Tetragonal Cs2CdCl3I from first principles

Cs2CdCl3I was modelled from Cs2PbBr3I (I4mm) by replacing Br by Cl, then replacing Pb by Cd.

How was it computed?
The geometry is from r2SCAN (our DFT code, 500 eV cutoff) under symmetry constraints. Single-point runs followed with the hybrid HSE06 (VASP) and the hybrid HISS+SOC (our DFT code). Values from PBEsol (our DFT code) follow a separate relaxation.

Computing times, on virtual CPUs of a shared AMD EPYC server
Method | k-points | One run
r2SCAN (our DFT code) | 5×5×5 | 57 s on 1 CPU
PBEsol (our DFT code) | 5×5×5 | 34 s on 1 CPU
r2SCAN+D3(BJ) (GPAW) | 5×5×5 | not given
TASK (VASP) | 5×5×5 | not given
HISS+SOC (our DFT code) | 3×3×3 | 2.4 min on 4 CPUs
HSE06 (VASP) | 3×3×3 | not given
One run is the wall time to compute the 7-atom cell from scratch, at fixed geometry with those k-points, plus any analysis of its bands, orbitals and charges, which differs between methods.

The formation energy's elemental references include the I2 molecule. HISS is a doubly range-separated hybrid on PBE, with exact exchange only at middle range.

What does the calculation predict?
Property | Method and value
Band gap (eV) | r2SCAN gives 3.20, HSE06 gives 3.79, PBEsol gives 2.71, HISS+SOC gives 3.92
Formation energy (eV/atom) | r2SCAN gives −1.833, PBEsol gives −1.613
Volume per atom (Å³) | r2SCAN gives 37.23, PBEsol gives 35.72
Mean static permittivity | r2SCAN gives 7.8, PBEsol gives 9.1
Bulk modulus (GPa) | PBEsol gives 15
Harmonic-mean electron mass (m_e) | r2SCAN gives 0.500, PBEsol gives 0.478
Long-wavelength refractive index | r2SCAN gives 1.71, PBEsol gives 1.80
Shear modulus (GPa) | PBEsol gives 6
Debye temperature from elasticity (K) | PBEsol gives 124
Highest TO phonon at Γ (cm⁻¹) | r2SCAN gives 213, PBEsol gives 216

In r2SCAN the gap is direct; the valence edge is mainly I p.

What is known of its stability?
At 0 K, r2SCAN finds no imaginary vibration at the zone centre.

Where are the atoms?
The crystal is tetragonal, I4mm (No. 107), with a = 5.399 Å, c = 17.880 Å. Its sites are Cl 2a (0, 0, 0.5160), 4b (0, 1/2, 0.3690); I 2a (0, 0, 0.2083); Cs 2a (0, 0, 0.9974), 2a (0, 0, 0.7320); Cd 2a (0, 0, 0.3733). Cd has 5 Cl at 2.55 to 2.70 and 1 I at 2.95 Å.